Relaxed structures: CaH2O2

One point defect at a time was put into CaH2O2: H vacancy; Ca interstitial; Li interstitial. The perfect cell has 70 atoms. Its lattice was held, and the atoms relaxed.

CaH2O2 (P-3m1), relaxed in r2SCAN:
{"group": "P-3m1", "cell": {"a": 3.584, "c": 4.837}, "sites": [["Ca", "1b", 0, 0, 0.5], ["H", "2d", "1/3", "2/3", 0.9353], ["O", "2d", "1/3", "2/3", 0.7363]]}

CaH2O2 (P-3m1), relaxed in PBEsol:
{"group": "P-3m1", "cell": {"a": 3.561, "c": 4.767}, "sites": [["Ca", "1b", 0, 0, 0.5], ["H", "2d", "1/3", "2/3", 0.0565], ["O", "2d", "1/3", "2/3", 0.2611]]}

A neutral H vacancy in CaH2O2 (P-3m1), 70-atom cell, spin-polarized, relaxed in r2SCAN:
{"group": "P3", "cell": {"a": 9.483, "c": 9.673}, "sites": [["Ca", "1b", "1/3", "2/3", 0.2529], ["Ca", "1b", "1/3", "2/3", 0.7505], ["Ca", "3d", 0.0475, 0.2376, 0.7509], ["Ca", "3d", 0.0488, 0.2433, 0.2503], ["Ca", "3d", 0.4751, 0.3792, 0.2499], ["Ca", "3d", 0.4759, 0.3806, 0.7465], ["H", "1a", 0, 0, 0.9711], ["H", "1c", "2/3", "1/3", 0.0314], ["H", "1c", "2/3", "1/3", 0.5298], ["H", "3d", 0.099, 0.4768, 0.0326], ["H", "3d", 0.0996, 0.4761, 0.5328], ["H", "3d", 0.1334, 0.712, 0.4678], ["H", "3d", 0.1366, 0.7087, 0.9674], ["H", "3d", 0.216, 0.1717, 0.5335], ["H", "3d", 0.2323, 0.1846, 0.0344], ["H", "3d", 0.4267, 0.1442, 0.4669], ["H", "3d", 0.432, 0.1448, 0.9659], ["O", "1a", 0, 0, 0.3644], ["O", "1a", 0, 0, 0.8716], ["O", "1c", "2/3", "1/3", 0.1309], ["O", "1c", "2/3", "1/3", 0.6293], ["O", "3d", 0.0956, 0.4787, 0.1321], ["O", "3d", 0.0958, 0.4754, 0.6323], ["O", "3d", 0.1419, 0.7138, 0.8681], ["O", "3d", 0.1428, 0.714, 0.3686], ["O", "3d", 0.2353, 0.1881, 0.1339], ["O", "3d", 0.2372, 0.1899, 0.631], ["O", "3d", 0.4296, 0.1436, 0.8664], ["O", "3d", 0.4301, 0.1422, 0.3674]]}

A neutral H vacancy in CaH2O2 (P-3m1), 70-atom cell, spin-polarized, relaxed in PBEsol:
{"group": "P3", "cell": {"a": 9.422, "c": 9.533}, "sites": [["Ca", "1b", "1/3", "2/3", 0.2544], ["Ca", "1b", "1/3", "2/3", 0.7514], ["Ca", "3d", 0.0475, 0.2377, 0.7514], ["Ca", "3d", 0.0486, 0.2424, 0.2521], ["Ca", "3d", 0.4754, 0.3797, 0.2496], ["Ca", "3d", 0.4757, 0.3805, 0.7452], ["H", "1a", 0, 0, 0.9764], ["H", "1c", "2/3", "1/3", 0.0264], ["H", "1c", "2/3", "1/3", 0.5248], ["H", "3d", 0.103, 0.474, 0.0296], ["H", "3d", 0.1035, 0.4764, 0.5296], ["H", "3d", 0.1276, 0.71, 0.4719], ["H", "3d", 0.1316, 0.7037, 0.9713], ["H", "3d", 0.2076, 0.1646, 0.5296], ["H", "3d", 0.2295, 0.1822, 0.0305], ["H", "3d", 0.4265, 0.145, 0.4703], ["H", "3d", 0.4333, 0.1447, 0.9688], ["O", "1a", 0, 0, 0.3676], ["O", "1a", 0, 0, 0.8741], ["O", "1c", "2/3", "1/3", 0.1287], ["O", "1c", "2/3", "1/3", 0.6271], ["O", "3d", 0.0958, 0.4785, 0.1314], ["O", "3d", 0.096, 0.4755, 0.6317], ["O", "3d", 0.1417, 0.7143, 0.8696], ["O", "3d", 0.1427, 0.7139, 0.3704], ["O", "3d", 0.2352, 0.1882, 0.1328], ["O", "3d", 0.2362, 0.1895, 0.6286], ["O", "3d", 0.43, 0.1439, 0.8666], ["O", "3d", 0.4306, 0.1429, 0.3682]]}

A neutral Ca interstitial in CaH2O2 (P-3m1), 70-atom cell, spin-polarized, relaxed in r2SCAN:
71
Lattice="1.8347 -1.792 -9.1293 1.2231 7.1682 -6.0862 9.4836 0 1.9056" pbc="T T T"
H 3.263 5.08 -14.872
O 6.198 4.676 -11.774
H 7.022 5.001 -11.381
O 3.342 2.716 -11.199
H 2.397 2.743 -10.982
O 10.847 4.428 -11.035
H 11.629 4.811 -10.609
O 8.288 2.734 -10.521
Ca 4.46 0.927 -10.168
H 7.361 2.806 -10.247
Ca 4.49 4.488 -10.156
Ca 9.156 0.913 -9.23
Ca 9.278 4.499 -9.207
O 5.465 -0.867 -8.888
O 5.399 2.7 -8.922
H 6.367 6.151 -8.924
O 5.415 6.295 -8.881
H 2.117 0.537 -8.689
H 2.059 4.463 -8.716
H 6.246 2.509 -8.501
O 2.932 0.893 -8.312
O 2.935 4.512 -8.32
O 10.186 -0.84 -8.008
H 11.188 6.133 -7.956
O 10.075 2.679 -7.933
O 10.233 6.276 -7.949
H 6.849 4.525 -7.804
H 6.793 0.558 -7.732
H 10.905 2.447 -7.496
O 7.649 0.863 -7.4
O 7.74 4.508 -7.432
Ca 3.956 -0.9 -7.079
Ca 3.829 2.711 -7.098
Ca 3.877 6.28 -7.081
Ca 8.691 -0.897 -6.181
Ca 8.5 2.683 -6.17
H 5.891 4.496 -6.197
Ca 8.692 6.251 -6.156
H 5.803 0.966 -6.03
O 4.943 4.486 -5.995
O 4.858 0.954 -5.839
H 1.395 2.186 -5.702
H 1.522 -0.529 -5.608
O 2.234 2.55 -5.382
O 2.246 6.482 -5.398
O 2.364 -0.884 -5.299
H 10.527 0.971 -5.178
H 10.474 4.367 -5.081
O 9.584 0.913 -4.969
O 9.538 4.438 -4.848
H 6.302 6.631 -4.691
H 6.32 -0.506 -4.576
H 6.231 2.304 -4.529
Ca 1.568 4.524 -4.377
O 7.198 -0.837 -4.343
O 7.059 2.732 -4.269
O 7.107 6.223 -4.339
Ca 3.336 0.941 -4.047
Ca 4.973 4.503 -3.688
Ca 8.159 0.922 -3.093
Ca 8.02 4.491 -3.104
H 0.899 0.565 -2.665
O 4.331 2.54 -2.657
O 1.701 0.935 -2.273
H 5.15 2.215 -2.252
O 8.982 2.79 -1.855
H 5.715 0.497 -1.694
H 9.761 2.475 -1.373
O 6.534 0.855 -1.324
H 4.561 0.938 -0.013
H 9.29 1.006 0.889

A neutral Ca interstitial in CaH2O2 (P-3m1), 70-atom cell, spin-polarized, relaxed in PBEsol:
71
Lattice="1.823 -1.7806 -9.0709 1.2153 7.1223 -6.0472 9.3465 0 1.8781" pbc="T T T"
H 3.234 5.082 -14.779
O 6.115 4.642 -11.687
H 6.949 4.977 -11.28
O 3.323 2.724 -11.126
H 2.363 2.756 -10.905
O 10.714 4.421 -10.948
H 11.511 4.796 -10.51
O 8.176 2.725 -10.435
H 7.234 2.788 -10.16
Ca 4.383 0.935 -10.094
Ca 4.442 4.473 -10.066
Ca 9.036 0.914 -9.176
Ca 9.15 4.479 -9.149
H 6.323 6.089 -8.928
O 5.446 -0.836 -8.801
O 5.353 2.688 -8.848
O 5.373 6.288 -8.796
H 2.086 0.418 -8.668
H 2.034 4.353 -8.703
H 6.165 2.367 -8.401
O 2.833 0.895 -8.242
O 2.882 4.491 -8.234
O 10.108 -0.819 -7.954
H 11.062 6.077 -7.989
O 9.983 2.669 -7.885
O 10.103 6.268 -7.901
H 6.746 4.408 -7.791
H 6.714 0.426 -7.735
H 10.788 2.329 -7.434
O 7.629 4.479 -7.372
O 7.51 0.864 -7.349
Ca 3.92 -0.888 -7.013
Ca 3.775 2.698 -7.036
Ca 3.831 6.247 -7.02
H 5.828 4.486 -6.164
Ca 8.601 -0.883 -6.134
H 5.775 0.987 -6.108
Ca 8.407 2.673 -6.13
Ca 8.565 6.222 -6.12
O 4.869 4.463 -5.942
O 4.851 0.957 -5.772
H 1.376 2.158 -5.668
H 1.506 -0.441 -5.608
O 2.312 -0.871 -5.25
O 2.215 2.54 -5.32
O 2.231 6.455 -5.341
H 10.442 0.983 -5.226
H 10.373 4.405 -5.089
O 9.506 0.915 -4.92
O 9.424 4.424 -4.833
H 6.2 6.639 -4.666
H 6.226 -0.419 -4.638
H 6.133 2.284 -4.576
O 7.065 -0.828 -4.33
O 6.96 2.713 -4.258
Ca 1.546 4.504 -4.348
O 7.016 6.219 -4.313
Ca 3.303 0.949 -4.007
Ca 4.916 4.478 -3.655
Ca 8.03 0.929 -3.087
Ca 7.911 4.471 -3.089
H 0.877 0.472 -2.692
O 4.246 2.55 -2.622
O 1.617 0.941 -2.245
H 5.069 2.194 -2.212
O 8.847 2.761 -1.838
H 5.598 0.428 -1.732
H 9.644 2.412 -1.378
O 6.379 0.862 -1.317
H 4.526 0.943 -0.119
H 9.208 0.998 0.769

A neutral Li interstitial in CaH2O2 (P-3m1), 70-atom cell, relaxed in r2SCAN:
71
Lattice="1.8347 -1.792 -9.1293 1.2231 7.1682 -6.0862 9.4836 0 1.9056" pbc="T T T"
O 6.071 4.51 -11.925
H 2.784 2.67 -11.753
H 6.988 4.705 -11.699
O 3.684 2.68 -11.409
O 10.827 4.557 -11.207
H 7.412 2.782 -10.65
H 11.653 4.626 -10.708
O 8.349 2.715 -10.433
Ca 4.504 0.871 -10.154
Ca 4.522 4.47 -10.149
Ca 9.223 0.93 -9.202
Ca 9.279 4.507 -9.245
O 5.463 6.267 -8.95
O 5.383 -0.918 -8.9
O 5.431 2.672 -8.922
H 6.387 2.635 -8.805
H 6.32 -0.869 -8.679
H 2.114 4.381 -8.72
H 6.386 6.203 -8.684
H 2.012 0.975 -8.466
O 2.962 0.854 -8.368
O 2.984 4.478 -8.312
O 10.177 2.729 -7.974
O 10.141 6.296 -7.989
O 10.131 -0.99 -7.888
H 11.045 -0.669 -7.867
H 11.134 2.629 -7.912
H 6.807 4.35 -7.701
H 6.752 1.039 -7.606
H 11.041 6.285 -7.645
O 7.731 4.496 -7.467
O 7.698 1 -7.42
Ca 3.842 -0.952 -7.13
Ca 3.916 2.659 -7.116
Ca 3.982 6.259 -7.141
Ca 8.507 6.322 -6.269
Ca 8.471 -0.788 -6.171
Ca 8.655 2.753 -6.176
O 4.78 0.832 -5.913
O 4.883 4.447 -5.9
H 5.841 4.436 -5.803
H 5.724 0.812 -5.724
H 2.118 5.229 -5.69
H 1.508 2.777 -5.437
O 2.35 -0.928 -5.317
H 1.391 -0.83 -5.343
O 2.456 2.774 -5.264
O 2.406 6.088 -5.34
H 10.46 4.466 -5.108
O 9.515 0.943 -4.96
O 9.555 4.714 -4.867
H 10.452 0.849 -4.756
H 6.2 2.683 -4.598
H 6.169 6.254 -4.542
H 6.115 -0.82 -4.375
O 7.141 2.712 -4.391
O 7.116 6.31 -4.365
O 7.078 -0.871 -4.334
Ca 3.304 0.883 -4.082
Ca 3.528 4.434 -3.964
Li 10.064 6.408 -3.768
Ca 8.038 0.938 -3.127
Ca 7.955 4.472 -3.124
O 4.267 2.602 -2.778
H 5.203 2.582 -2.55
H 0.852 0.883 -2.499
O 1.787 0.862 -2.271
O 8.917 2.725 -1.863
H 9.868 2.723 -1.704
H 5.536 0.951 -1.547
O 6.479 0.978 -1.35

A neutral Li interstitial in CaH2O2 (P-3m1), 70-atom cell, relaxed in PBEsol:
71
Lattice="1.823 -1.7806 -9.0709 1.2153 7.1223 -6.0472 9.3465 0 1.8781" pbc="T T T"
H 2.823 2.638 -11.906
O 6.048 4.474 -11.754
H 6.854 4.957 -11.472
O 3.593 2.66 -11.303
O 10.701 4.636 -11.16
H 7.393 3.107 -10.833
H 11.511 4.861 -10.65
O 8.218 2.768 -10.418
Ca 4.368 0.829 -10.069
Ca 4.413 4.429 -10.064
Ca 9.036 0.978 -9.198
Ca 9.182 4.527 -9.224
H 6.32 2.585 -9.145
O 5.225 -0.964 -8.832
O 5.392 2.644 -8.832
O 5.412 6.19 -8.834
H 2.081 3.92 -8.718
H 6.178 -0.855 -8.649
H 1.969 0.998 -8.447
H 6.221 5.813 -8.422
H 11.078 2.618 -8.267
O 2.8 4.424 -8.267
O 2.914 0.86 -8.242
H 10.888 -0.675 -8.107
O 10.152 2.773 -7.973
O 9.951 -0.91 -7.921
O 10.101 6.282 -7.911
H 6.799 3.981 -7.76
H 6.683 1.333 -7.607
O 7.594 4.473 -7.458
O 7.607 1.099 -7.38
H 10.832 5.837 -7.425
Ca 3.84 6.175 -7.065
Ca 3.745 -0.955 -7.039
Ca 3.887 2.626 -7.022
Ca 8.331 6.308 -6.264
Ca 8.299 -0.72 -6.177
Ca 8.683 2.774 -6.139
H 5.822 4.457 -5.935
O 4.71 0.801 -5.838
O 4.849 4.419 -5.848
H 5.665 0.71 -5.657
H 1.931 5.151 -5.429
H 1.52 2.77 -5.29
O 2.251 -0.921 -5.242
O 2.487 2.766 -5.155
H 10.431 4.648 -5.233
O 2.365 6.012 -5.223
H 1.308 -0.799 -4.996
O 9.433 0.933 -4.957
O 9.511 4.771 -4.894
H 10.364 0.703 -4.763
H 6.228 2.736 -4.623
H 6.06 6.193 -4.49
O 7.173 2.736 -4.376
O 6.941 -0.82 -4.316
O 7.022 6.289 -4.349
H 6 -0.717 -4.057
Ca 3.298 0.868 -3.997
Ca 3.58 4.402 -3.887
Li 9.934 6.499 -3.793
Ca 8.012 0.968 -3.115
Ca 7.944 4.495 -3.122
H 0.84 0.526 -2.689
O 4.19 2.563 -2.68
H 5.119 2.549 -2.378
O 1.656 0.848 -2.248
O 8.835 2.77 -1.839
H 5.474 0.819 -1.72
H 9.727 2.544 -1.506
O 6.386 1.004 -1.414
